Relaxed structures: Ti6Co3Al7

Shear strain was applied to Ti6Co3Al7 between [100] and [010]. The strain is the decrease of the right angle between them, in hundredths of a radian. Indices refer to the conventional cell of the ordered crystal (Pmm2). Only the atoms relaxed in the strained cells.

Ti6Co3Al7 (Pmm2), spin-polarized, relaxed in PBE (VASP):
{"group": "Pmm2", "cell": {"a": 3.785, "b": 3.985, "c": 15.628}, "sites": [["Al", "1a", 0, 0, 0.2621], ["Al", "1a", 0, 0, 0.505], ["Al", "1a", 0, 0, 0.7389], ["Al", "1a", 0, 0, 0.9933], ["Al", "1c", 0.5, 0, 0.1232], ["Al", "1c", 0.5, 0, 0.8611], ["Al", "1d", 0.5, 0.5, 0.2617], ["Co", "1c", 0.5, 0, 0.3791], ["Co", "1c", 0.5, 0, 0.6271], ["Co", "1d", 0.5, 0.5, 0.7491], ["Ti", "1b", 0, 0.5, 0.132], ["Ti", "1b", 0, 0.5, 0.3815], ["Ti", "1b", 0, 0.5, 0.6301], ["Ti", "1b", 0, 0.5, 0.8573], ["Ti", "1d", 0.5, 0.5, 0.5055], ["Ti", "1d", 0.5, 0.5, 0.993]]}

Ti6Co3Al7 (Pmm2), +1.2% shear strain between [100] and [010], spin-polarized, relaxed in PBE (VASP):
{"group": "P2", "cell": {"a": 3.786, "b": 15.626, "c": 3.984, "beta": 90.69}, "sites": [["Al", "1a", 0, 0.2621, 0], ["Al", "1a", 0, 0.505, 0], ["Al", "1a", 0, 0.7389, 0], ["Al", "1a", 0, 0.9933, 0], ["Al", "1c", 0.5, 0.1233, 0], ["Al", "1c", 0.5, 0.8611, 0], ["Al", "1d", 0.5, 0.2617, 0.5], ["Co", "1c", 0.5, 0.3791, 0], ["Co", "1c", 0.5, 0.6271, 0], ["Co", "1d", 0.5, 0.7491, 0.5], ["Ti", "1b", 0, 0.132, 0.5], ["Ti", "1b", 0, 0.3815, 0.5], ["Ti", "1b", 0, 0.6301, 0.5], ["Ti", "1b", 0, 0.8573, 0.5], ["Ti", "1d", 0.5, 0.5055, 0.5], ["Ti", "1d", 0.5, 0.993, 0.5]]}

Ti6Co3Al7 (Pmm2), +2.4% shear strain between [100] and [010], spin-polarized, relaxed in PBE (VASP):
{"group": "P2", "cell": {"a": 3.786, "b": 15.626, "c": 3.984, "beta": 91.38}, "sites": [["Al", "1a", 0, 0.2621, 0], ["Al", "1a", 0, 0.505, 0], ["Al", "1a", 0, 0.7388, 0], ["Al", "1a", 0, 0.9933, 0], ["Al", "1c", 0.5, 0.1233, 0], ["Al", "1c", 0.5, 0.8611, 0], ["Al", "1d", 0.5, 0.2617, 0.5], ["Co", "1c", 0.5, 0.3791, 0], ["Co", "1c", 0.5, 0.627, 0], ["Co", "1d", 0.5, 0.7491, 0.5], ["Ti", "1b", 0, 0.1321, 0.5], ["Ti", "1b", 0, 0.3815, 0.5], ["Ti", "1b", 0, 0.6301, 0.5], ["Ti", "1b", 0, 0.8573, 0.5], ["Ti", "1d", 0.5, 0.5055, 0.5], ["Ti", "1d", 0.5, 0.993, 0.5]]}

Ti6Co3Al7 (Pmm2), +3.6% shear strain between [100] and [010], spin-polarized, relaxed in PBE (VASP):
{"group": "P2", "cell": {"a": 3.786, "b": 15.626, "c": 3.985, "beta": 92.06}, "sites": [["Al", "1a", 0, 0.2622, 0], ["Al", "1a", 0, 0.505, 0], ["Al", "1a", 0, 0.7388, 0], ["Al", "1a", 0, 0.9933, 0], ["Al", "1c", 0.5, 0.1233, 0], ["Al", "1c", 0.5, 0.8611, 0], ["Al", "1d", 0.5, 0.2617, 0.5], ["Co", "1c", 0.5, 0.3791, 0], ["Co", "1c", 0.5, 0.627, 0], ["Co", "1d", 0.5, 0.749, 0.5], ["Ti", "1b", 0, 0.1321, 0.5], ["Ti", "1b", 0, 0.3815, 0.5], ["Ti", "1b", 0, 0.6301, 0.5], ["Ti", "1b", 0, 0.8572, 0.5], ["Ti", "1d", 0.5, 0.5055, 0.5], ["Ti", "1d", 0.5, 0.993, 0.5]]}
